La3YO4Br2I2 (I4mm)

La3YO4Br2I2 was modelled from Y2O2BrI (P4mm) by replacing 75% of the Y by La in an ordered pattern.

The geometry is from r2SCAN+D3(BJ) (our DFT code, 500 eV cutoff) under symmetry constraints. Values from the hybrid HSE06+D3(BJ) (our DFT code) and rVV10 (our DFT code) follow a separate relaxation.

Computing times, on virtual CPUs of a shared AMD EPYC server
Method | k-points | One run
r2SCAN+D3(BJ) (our DFT code) | 4×4×4 | 54 s on 1 CPU
rVV10 (our DFT code) | 4×4×4 | 42 s on 1 CPU
r2SCAN+D3(BJ)-ATM (our DFT code) | 4×4×4 | 63 s on 2 CPUs
DD-r2SCANH (VASP) | 3×3×3 | not given
HSE06+D3(BJ) (our DFT code) | 3×3×3 | 66 s on 2 CPUs
One run is the wall time to compute the 12-atom cell from scratch, at fixed geometry with those k-points, plus any analysis of its bands, orbitals and charges, which differs between methods. One run of DD-r2SCANH (VASP) leaves out the run for its permittivity. Semilocal runs correct the energies, forces and stresses of HSE06+D3(BJ) (our DFT code) for a coarse k-mesh, and a single run's time leaves them out.

Spin-orbit coupling is left out of the properties listed below, though the crystal holds I. The formation energy's elemental references include the Br2 molecule and the I2 molecule. HSE06+D3(BJ) (our DFT code): In tests on layered crystals, this functional made a layer's own lattice about 1% too small, and put the layers about 3% too close. The HSE06+D3(BJ) k-mesh is coarse, which can put its gap about 0.05 eV off.

The crystal is tetragonal (I4mm). Its primitive cell in POSCAR format:
La3YO4Br2I2
1.0
0 0 -5.7554
-5.7554 0 0
2.8777 8.5221 2.8777
O Br La Y I
4 2 3 1 2
Direct
0.8127 0.8219 0.1346
0.3219 0.3127 0.1346
0.3219 0.8219 0.1346
0.8127 0.3127 0.1346
0.4033 0.9033 0.8067
0.9055 0.4055 0.811
0.9945 0.9945 0.989
0.4945 0.4945 0.989
0.1377 0.6377 0.2753
0.6267 0.1267 0.2534
0.2442 0.2442 0.4883
0.7442 0.7442 0.4883

Method | Band gap (eV) | Formation energy (eV/atom) | Volume per atom (Å³) | Bulk modulus (GPa)
r2SCAN+D3(BJ) | 3.82 | −3.299 | 23.52 | n/a
HSE06+D3(BJ) | 4.70 | −3.248 | 22.06 | 45
rVV10 | 3.23 | −3.151 | 23.91 | 38

In r2SCAN+D3(BJ) the gap is indirect; the valence edge is mainly I p; the conduction edge is mainly La f and La d. r2SCAN+D3(BJ) in the program VASP has no result, as it failed a test of convergence.

At 0 K, r2SCAN+D3(BJ) finds no imaginary vibration at the zone centre. Its r2SCAN+D3(BJ) energy of mixing from Y2O2BrI and La2O2BrI in the P4mm structure is +5 meV/atom.